Relaxed structures: CaTl2Br4

Films of CaTl2Br4 with (100) faces were cut to different thicknesses. Each has the bulk's composition, and bare surfaces. Indices refer to the conventional cell of the ordered crystal (C2/m). The in-plane lattice was held at the bulk's, and all atoms relaxed.

CaTl2Br4 (C2/m), relaxed in HSE06:
{"group": "C2/m", "cell": {"a": 14.592, "b": 4.311, "c": 9.261, "beta": 118.36}, "sites": [["Br", "4i", 0.0401, 0, 0.3351], ["Br", "4i", 0.1518, 0.5, 0.067], ["Ca", "2a", 0, 0, 0], ["Tl", "4i", 0.1365, 0.5, 0.6936]]}

CaTl2Br4 (C2/m), relaxed in r2SCAN:
{"group": "C2/m", "cell": {"a": 14.058, "b": 4.276, "c": 9.168, "beta": 118.24}, "sites": [["Br", "4i", 0.0493, 0, 0.3411], ["Br", "4i", 0.156, 0.5, 0.0635], ["Ca", "2a", 0, 0, 0], ["Tl", "4i", 0.139, 0.5, 0.6834]]}

The (100) surface of CaTl2Br4 (C2/m), 6.1 Å film, relaxed in HSE06:
7
Lattice="9.261 0 0 0 4.31 0 0 0 16.8438" pbc="T T F"
Br 2.972 0 6.497
Tl 9.147 0 6.774
Br 6.27 2.155 7.908
Ca 3.42 2.155 8.422
Br 0.57 2.155 8.936
Tl 6.954 0 10.07
Br 3.867 0 10.347

The (100) surface of CaTl2Br4 (C2/m), 6.1 Å film, relaxed in PBEsol:
7
Lattice="9.0332 0 0 0 4.2077 0 0 0 16.8438" pbc="T T F"
Br 2.868 0 6.512
Tl 8.864 0 6.863
Br 6.14 2.104 7.824
Ca 3.336 2.104 8.422
Br 0.531 2.104 9.02
Tl 6.841 0 9.981
Br 3.803 0 10.332

The (100) surface of CaTl2Br4 (C2/m), 6.1 Å film, relaxed in r2SCAN:
7
Lattice="9.1658 0 0 0 4.2766 0 0 0 16.8438" pbc="T T F"
Br 2.924 0 6.499
Tl 9.004 0 6.806
Br 6.219 2.138 7.861
Ca 3.385 2.138 8.422
Br 0.551 2.138 8.983
Tl 6.931 0 10.038
Br 3.845 0 10.344

The (100) surface of CaTl2Br4 (C2/m), 12.2 Å film, relaxed in HSE06:
14
Lattice="9.261 0 0 0 4.31 0 0 0 22.9594" pbc="T T F"
Br 3.155 0 6.304
Tl 9.243 0 6.853
Br 6.569 2.155 7.915
Ca 3.706 2.155 8.149
Br 0.908 2.155 8.957
Br 4.056 0 10.16
Tl 7.286 0 10.282
Tl 2.973 2.155 12.677
Br 6.204 2.155 12.8
Br 0.09 0 14.003
Ca 6.553 0 14.811
Br 3.69 0 15.044
Tl 1.017 2.155 16.106
Br 7.105 2.155 16.655

The (100) surface of CaTl2Br4 (C2/m), 12.2 Å film, relaxed in PBEsol:
14
Lattice="9.0332 0 0 0 4.2077 0 0 0 22.9594" pbc="T T F"
Br 3.021 0 6.465
Tl 8.947 0 7.178
Br 6.469 2.104 8.061
Ca 3.631 2.104 8.28
Br 0.912 2.104 9.286
Br 4.027 0 10.258
Tl 7.241 0 10.462
Tl 2.766 2.104 12.498
Br 5.98 2.104 12.701
Br 0.062 0 13.674
Ca 6.377 0 14.68
Br 3.538 0 14.898
Tl 1.06 2.104 15.781
Br 6.986 2.104 16.494

The (100) surface of CaTl2Br4 (C2/m), 12.2 Å film, relaxed in r2SCAN:
14
Lattice="9.1658 0 0 0 4.2766 0 0 0 22.9594" pbc="T T F"
Br 3.094 0 6.399
Tl 9.083 0 7.041
Br 6.542 2.138 7.985
Ca 3.685 2.138 8.227
Br 0.92 2.138 9.177
Br 4.067 0 10.224
Tl 7.334 0 10.418
Tl 2.821 2.138 12.541
Br 6.088 2.138 12.735
Br 0.069 0 13.783
Ca 6.469 0 14.733
Br 3.612 0 14.974
Tl 1.071 2.138 15.919
Br 7.061 2.138 16.561

The (100) surface of CaTl2Br4 (C2/m), 18.3 Å film, relaxed in HSE06:
21
Lattice="9.261 0 0 0 4.31 0 0 0 29.0751" pbc="T T F"
Br 3.019 0 6.158
Tl 9.132 0 6.578
Br 6.386 2.155 7.646
Ca 3.543 2.155 8.022
Br 0.718 2.155 8.71
Tl 7.169 0 9.943
Br 3.919 0 10.032
Br 6.416 2.155 12.595
Tl 3.059 2.155 12.747
Br 0.408 0 14.051
Ca 6.84 0 14.538
Br 4.011 0 15.024
Tl 1.359 2.155 16.328
Br 7.264 2.155 16.481
Br 0.499 0 19.043
Tl 6.51 0 19.132
Br 3.701 2.155 20.365
Ca 0.876 2.155 21.053
Br 7.294 2.155 21.429
Tl 4.548 0 22.497
Br 1.399 0 22.917

The (100) surface of CaTl2Br4 (C2/m), 18.3 Å film, relaxed in PBEsol:
21
Lattice="9.0332 0 0 0 4.2077 0 0 0 29.0751" pbc="T T F"
Br 2.767 0 6.431
Tl 8.708 0 6.94
Br 6.123 2.104 7.839
Ca 3.317 2.104 8.277
Br 0.555 2.104 9.074
Tl 6.946 0 10.127
Br 3.74 0 10.266
Br 6.179 2.104 12.624
Tl 2.882 2.104 12.825
Br 0.417 0 13.964
Ca 6.672 0 14.538
Br 3.893 0 15.111
Tl 1.428 2.104 16.25
Br 7.164 2.104 16.451
Br 0.57 0 18.809
Tl 6.398 0 18.948
Br 3.755 2.104 20.001
Ca 0.993 2.104 20.798
Br 7.22 2.104 21.237
Tl 4.635 0 22.136
Br 1.543 0 22.644

The (100) surface of CaTl2Br4 (C2/m), 18.3 Å film, relaxed in r2SCAN:
21
Lattice="9.1658 0 0 0 4.2766 0 0 0 29.0751" pbc="T T F"
Br 2.905 0 6.331
Tl 8.922 0 6.81
Br 6.288 2.138 7.766
Ca 3.457 2.138 8.185
Br 0.663 2.138 8.975
Tl 7.139 0 10.099
Br 3.864 0 10.19
Br 6.281 2.138 12.615
Tl 2.912 2.138 12.773
Br 0.405 0 13.941
Ca 6.77 0 14.538
Br 3.968 0 15.134
Tl 1.461 2.138 16.302
Br 7.258 2.138 16.46
Br 0.509 0 18.885
Tl 6.4 0 18.976
Br 3.71 2.138 20.1
Ca 0.916 2.138 20.89
Br 7.251 2.138 21.309
Tl 4.617 0 22.265
Br 1.468 0 22.744
